Fe2CoPt2Ni3 (Pmm2)

The starting structure is that of Ni3Fe (Pm-3m), with 1/3 of the Ni replaced by Pt and 1/6 of the Ni replaced by Co in one ordered arrangement.

How was it computed?
Structure relaxed by PBEsol in the program Quantum ESPRESSO. Also run on that structure: r2SCAN (VASP). Relaxed separately: the machine-learned potential PET-OMat-S.

Computing times, on virtual CPUs of a shared server
Method | k-points | One run
PBEsol (Quantum ESPRESSO) | 10×9×5 | 4.3 min on 16 CPUs
r2SCAN (VASP) | 10×9×5 | not given
PET-OMat-S | n/a | under 1 s on 1 CPU
One run is the wall time to compute the 8-atom cell from scratch, at fixed geometry with those k-points, plus any analysis of its bands, orbitals and charges, which differs between methods.

The density of states is a broadened average over interpolated bands, and can be 20% or more from the value at the Fermi level itself. Bulk Fe2CoPt2Ni3 was computed with parallel spins. At its relaxed geometry under PBEsol, one antiparallel start ends about 25 meV per magnetic atom higher, and no other order was tried.

Where are the atoms?
The crystal is orthorhombic (Pmm2). Its primitive cell in fractional coordinates:
a, b, c = 3.589, 3.692, 7.195 Å; α, β, γ = 90°, 90°, 90°
Fe 0 0 0.0144
Fe 0 0 0.4861
Co 0.5 0 0.2592
Ni 0 0.5 0.2602
Ni 0 0.5 0.7404
Ni 0.5 0.5 0.4912
Pt 0.5 0.5 0.0103
Pt 0.5 0 0.7382

What is known of its stability?
At 0 K, PET-OMat-S finds no imaginary vibration in a supercell of 32 atoms.

What does the calculation predict?
Property | PBEsol | PET-OMat-S | r2SCAN
Formation energy (eV/atom) | −0.139 | −0.148 | n/a
Spin moment per atom (μB) | 1.31 | n/a | 1.38
Volume per atom (Å³) | 11.92 | 12.38 | n/a
Bulk modulus (GPa) | n/a | 130 | n/a
Density of states at E_F (states/eV per atom) | 0.62 | n/a | 0.41

It has no band gap in PBEsol. The force field EAM disagrees on the bulk modulus, giving 181 GPa. Local-orbital PBE in the program CP2K has no result, as it didn't converge within the allowed steps.